Relaxed structures: Sn

Films of Sn with (101) faces were cut to different thicknesses. Each has the bulk's composition, and bare surfaces. The in-plane lattice was held at the bulk's, and all atoms relaxed.

The (101) surface of Sn (I41/amd), 5.7 Å film, relaxed in PBE (GPAW):
4
Lattice="4.4816 -0.0002 0 -0.5779 4.4442 0 0 0 16.5433" pbc="T T F"
Sn 1.169 2.909 6.819
Sn 3.387 0.961 7.103
Sn -0.131 4.051 9.44
Sn 2.087 2.103 9.724

The (101) surface of Sn (I41/amd), 11.3 Å film, relaxed in PBE (GPAW):
8
Lattice="4.4816 -0.0002 0 -0.5779 4.4442 0 0 0 22.2127" pbc="T T F"
Sn 1.281 2.811 6.861
Sn 3.5 0.862 7.112
Sn -0.079 4.006 9.521
Sn 2.253 1.957 9.799
Sn 3.752 0.641 12.413
Sn 1.024 3.037 12.692
Sn 2.505 1.736 15.1
Sn -0.336 4.232 15.352

The (101) surface of Sn (I41/amd), 17.0 Å film, relaxed in PBE (GPAW):
12
Lattice="4.4816 -0.0002 0 -0.5779 4.4442 0 0 0 27.882" pbc="T T F"
Sn 1.204 2.879 6.911
Sn 3.43 0.924 7.113
Sn -0.12 4.042 9.483
Sn 2.275 1.939 9.917
Sn 3.805 0.594 12.338
Sn 1.033 3.029 12.759
Sn 2.661 1.599 15.123
Sn -0.111 4.034 15.544
Sn 1.419 2.69 17.965
Sn 3.814 0.586 18.399
Sn 0.264 3.704 20.769
Sn 2.49 1.749 20.971

The (101) surface of Sn (I41/amd), 22.7 Å film, relaxed in PBE (GPAW):
16
Lattice="4.4816 -0.0002 0 -0.5779 4.4442 0 0 0 33.5514" pbc="T T F"
Sn 1.329 2.769 6.942
Sn 3.55 0.818 7.081
Sn -0.037 3.969 9.46
Sn 2.371 1.854 9.928
Sn 3.888 0.521 12.342
Sn 1.088 2.98 12.752
Sn 2.675 1.587 15.099
Sn -0.098 4.023 15.634
Sn 1.482 2.635 17.917
Sn 3.768 0.627 18.453
Sn 0.295 3.677 20.799
Sn 2.554 1.693 21.21
Sn 4.072 0.36 23.624
Sn 1.421 2.689 24.091
Sn 2.893 1.396 26.47
Sn 0.054 3.889 26.61
